Relaxed structures: NaBaIrH6

In NaBaIrH6, every Na atom was replaced by Li or Ag. Each began in the structure of NaBaIrH6, and the atoms and the lattice relaxed within its symmetry.

NaBaIrH6 (F-43m), relaxed in PBEsol+D3(BJ)-ATM (our DFT code):
{"group": "F-43m", "cell": {"a": 7.6}, "sites": [["Ba", "4b", 0, 0, 0.5], ["H", "24g", 0.0296, 0.25, 0.25], ["Ir", "4c", 0.25, 0.25, 0.25], ["Na", "4a", 0, 0, 0]]}

NaBaIrH6 (F-43m), relaxed in revTPSS (VASP):
{"group": "F-43m", "cell": {"a": 7.745}, "sites": [["Ba", "4b", 0, 0, 0.5], ["H", "24g", 0.0308, 0.25, 0.25], ["Ir", "4c", 0.25, 0.25, 0.25], ["Na", "4a", 0, 0, 0]]}

LiBaIrH6 (F-43m), unstable to distortion according to a learned potential, relaxed in PBEsol (VASP):
{"group": "F-43m", "cell": {"a": 7.581}, "sites": [["Ba", "4b", 0, 0, 0.5], ["H", "24g", 0.0286, 0.25, 0.25], ["Ir", "4c", 0.25, 0.25, 0.25], ["Li", "4a", 0, 0, 0]]}

LiBaIrH6 (F-43m), unstable to distortion according to a learned potential, relaxed in revTPSS (VASP):
{"group": "F-43m", "cell": {"a": 7.613}, "sites": [["Ba", "4b", 0, 0, 0.5], ["H", "24g", 0.0273, 0.25, 0.25], ["Ir", "4c", 0.25, 0.25, 0.25], ["Li", "4a", 0, 0, 0]]}

AgBaIrH6 (F-43m), unstable to distortion according to a learned potential, relaxed in PBEsol (VASP):
{"group": "F-43m", "cell": {"a": 7.478}, "sites": [["Ag", "4a", 0, 0, 0], ["Ba", "4b", 0, 0, 0.5], ["H", "24g", 0.0254, 0.25, 0.25], ["Ir", "4c", 0.25, 0.25, 0.25]]}

AgBaIrH6 (F-43m), unstable to distortion according to a learned potential, relaxed in PBEsol+D3(BJ)-ATM (our DFT code):
{"group": "F-43m", "cell": {"a": 7.378}, "sites": [["Ag", "4a", 0, 0, 0], ["Ba", "4b", 0, 0, 0.5], ["H", "24g", 0.0229, 0.25, 0.25], ["Ir", "4c", 0.25, 0.25, 0.25]]}

AgBaIrH6 (F-43m), unstable to distortion according to a learned potential, relaxed in revTPSS (VASP):
{"group": "F-43m", "cell": {"a": 7.529}, "sites": [["Ag", "4a", 0, 0, 0], ["Ba", "4b", 0, 0, 0.5], ["H", "24g", 0.0246, 0.25, 0.25], ["Ir", "4c", 0.25, 0.25, 0.25]]}

AgBaIrH6 (F-43m), held on the lattice of NaBaIrH6, relaxed in r2SCAN (our DFT code):
{"group": "F-43m", "cell": {"a": 7.789}, "sites": [["Ag", "4a", 0, 0, 0], ["Ba", "4b", 0, 0, 0.5], ["H", "24g", 0.0349, 0.25, 0.25], ["Ir", "4c", 0.25, 0.25, 0.25]]}

AgBaIrH6 (F-43m), held on the lattice of NaBaIrH6, relaxed in PBEsol (VASP):
{"group": "F-43m", "cell": {"a": 7.704}, "sites": [["Ag", "4a", 0, 0, 0], ["Ba", "4b", 0, 0, 0.5], ["H", "24g", 0.0316, 0.25, 0.25], ["Ir", "4c", 0.25, 0.25, 0.25]]}

AgBaIrH6 (F-43m), held on the lattice of NaBaIrH6, relaxed in revTPSS (VASP):
{"group": "F-43m", "cell": {"a": 7.745}, "sites": [["Ag", "4a", 0, 0, 0], ["Ba", "4b", 0, 0, 0.5], ["H", "24g", 0.0304, 0.25, 0.25], ["Ir", "4c", 0.25, 0.25, 0.25]]}
